Relaxed structures: TiRh2Si

One point defect at a time was put into TiRh2Si: Si vacancy; Ti vacancy; Ti-on-Rh antisite. The perfect cell has 32 atoms. Its lattice was held, and the atoms relaxed.

TiRh2Si (I4/mmm), relaxed in r2SCAN+rVV10:
{"group": "I4/mmm", "cell": {"a": 3.924, "c": 7.009}, "sites": [["Rh", "4d", 0, 0.5, 0.25], ["Si", "2b", 0, 0, 0.5], ["Ti", "2a", 0, 0, 0]]}

A neutral Si vacancy in TiRh2Si (I4/mmm), 32-atom cell, relaxed in r2SCAN:
{"group": "I4/mmm", "cell": {"a": 7.867, "c": 14.057}, "sites": [["Rh", "16n", 0, 0.2495, 0.3653], ["Rh", "16n", 0, 0.2508, 0.1146], ["Si", "2a", 0, 0, 0], ["Si", "4c", 0, 0.5, 0], ["Si", "8f", 0.25, 0.25, 0.25], ["Ti", "4d", 0, 0.5, 0.25], ["Ti", "4e", 0, 0, 0.2397], ["Ti", "8h", 0.2265, 0.2265, 0.5]]}

A neutral Si vacancy in TiRh2Si (I4/mmm), 32-atom cell, relaxed in PBEsol:
{"group": "I4/mmm", "cell": {"a": 7.821, "c": 14.034}, "sites": [["Rh", "16n", 0, 0.2491, 0.3655], ["Rh", "16n", 0, 0.251, 0.1145], ["Si", "2a", 0, 0, 0], ["Si", "4c", 0, 0.5, 0], ["Si", "8f", 0.25, 0.25, 0.25], ["Ti", "4d", 0, 0.5, 0.25], ["Ti", "4e", 0, 0, 0.2394], ["Ti", "8h", 0.2257, 0.2257, 0.5]]}

A neutral Si vacancy in TiRh2Si (I4/mmm), 32-atom cell, relaxed in r2SCAN+rVV10:
{"group": "I4/mmm", "cell": {"a": 7.849, "c": 14.018}, "sites": [["Rh", "16n", 0, 0.2494, 0.3655], ["Rh", "16n", 0, 0.2509, 0.1148], ["Si", "2a", 0, 0, 0], ["Si", "4c", 0, 0.5, 0], ["Si", "8f", 0.25, 0.25, 0.25], ["Ti", "4d", 0, 0.5, 0.25], ["Ti", "4e", 0, 0, 0.2397], ["Ti", "8h", 0.2264, 0.2264, 0.5]]}

A neutral Ti vacancy in TiRh2Si (I4/mmm), 32-atom cell, relaxed in r2SCAN:
{"group": "I4/mmm", "cell": {"a": 7.867, "c": 14.057}, "sites": [["Rh", "16n", 0, 0.2483, 0.3768], ["Rh", "16n", 0, 0.2516, 0.1252], ["Si", "4d", 0, 0.5, 0.25], ["Si", "4e", 0, 0, 0.2469], ["Si", "8h", 0.24, 0.24, 0], ["Ti", "2b", 0, 0, 0.5], ["Ti", "4c", 0, 0.5, 0], ["Ti", "8f", 0.25, 0.25, 0.25]]}

A neutral Ti vacancy in TiRh2Si (I4/mmm), 32-atom cell, relaxed in PBEsol:
{"group": "I4/mmm", "cell": {"a": 7.821, "c": 14.034}, "sites": [["Rh", "16n", 0, 0.2483, 0.3768], ["Rh", "16n", 0, 0.2513, 0.1253], ["Si", "4d", 0, 0.5, 0.25], ["Si", "4e", 0, 0, 0.2474], ["Si", "8h", 0.2394, 0.2394, 0], ["Ti", "2b", 0, 0, 0.5], ["Ti", "4c", 0, 0.5, 0], ["Ti", "8f", 0.25, 0.25, 0.25]]}

A neutral Ti vacancy in TiRh2Si (I4/mmm), 32-atom cell, relaxed in r2SCAN+rVV10:
{"group": "I4/mmm", "cell": {"a": 7.849, "c": 14.018}, "sites": [["Rh", "16n", 0, 0.2483, 0.3768], ["Rh", "16n", 0, 0.2513, 0.125], ["Si", "4d", 0, 0.5, 0.25], ["Si", "4e", 0, 0, 0.2471], ["Si", "8h", 0.2399, 0.2399, 0], ["Ti", "2b", 0, 0, 0.5], ["Ti", "4c", 0, 0.5, 0], ["Ti", "8f", 0.25, 0.25, 0.25]]}

A neutral Ti-on-Rh antisite in TiRh2Si (I4/mmm), 32-atom cell, relaxed in r2SCAN:
{"group": "I-4m2", "cell": {"a": 7.867, "c": 14.057}, "sites": [["Rh", "2a", 0, 0, 0], ["Rh", "2b", 0, 0, 0.5], ["Rh", "2c", 0, 0.5, 0.25], ["Rh", "4e", 0, 0, 0.2552], ["Rh", "4f", 0, 0.5, 0.5098], ["Rh", "8g", 0.2496, 0.2496, 0], ["Rh", "8h", 0.2495, 0.2505, 0.25], ["Si", "8i", 0, 0.2505, 0.6242], ["Si", "8i", 0, 0.2539, 0.1245], ["Ti", "2d", 0, 0.5, 0.75], ["Ti", "8i", 0, 0.2417, 0.8755], ["Ti", "8i", 0, 0.2536, 0.3762]]}

A neutral Ti-on-Rh antisite in TiRh2Si (I4/mmm), 32-atom cell, relaxed in PBEsol:
{"group": "I-4m2", "cell": {"a": 7.821, "c": 14.034}, "sites": [["Rh", "2a", 0, 0, 0], ["Rh", "2b", 0, 0, 0.5], ["Rh", "2c", 0, 0.5, 0.25], ["Rh", "4e", 0, 0, 0.2544], ["Rh", "4f", 0, 0.5, 0.509], ["Rh", "8g", 0.2496, 0.2496, 0], ["Rh", "8h", 0.2496, 0.2504, 0.25], ["Si", "8i", 0, 0.2498, 0.6241], ["Si", "8i", 0, 0.2535, 0.1243], ["Ti", "2d", 0, 0.5, 0.75], ["Ti", "8i", 0, 0.2425, 0.8753], ["Ti", "8i", 0, 0.2537, 0.3761]]}

A neutral Ti-on-Rh antisite in TiRh2Si (I4/mmm), 32-atom cell, relaxed in r2SCAN+rVV10:
{"group": "I-4m2", "cell": {"a": 7.849, "c": 14.018}, "sites": [["Rh", "2a", 0, 0, 0], ["Rh", "2b", 0, 0, 0.5], ["Rh", "2c", 0, 0.5, 0.25], ["Rh", "4e", 0, 0, 0.2549], ["Rh", "4f", 0, 0.5, 0.5098], ["Rh", "8g", 0.2496, 0.2496, 0], ["Rh", "8h", 0.2494, 0.2506, 0.25], ["Si", "8i", 0, 0.2503, 0.6242], ["Si", "8i", 0, 0.2538, 0.1245], ["Ti", "2d", 0, 0.5, 0.75], ["Ti", "8i", 0, 0.2418, 0.8754], ["Ti", "8i", 0, 0.2537, 0.3763]]}
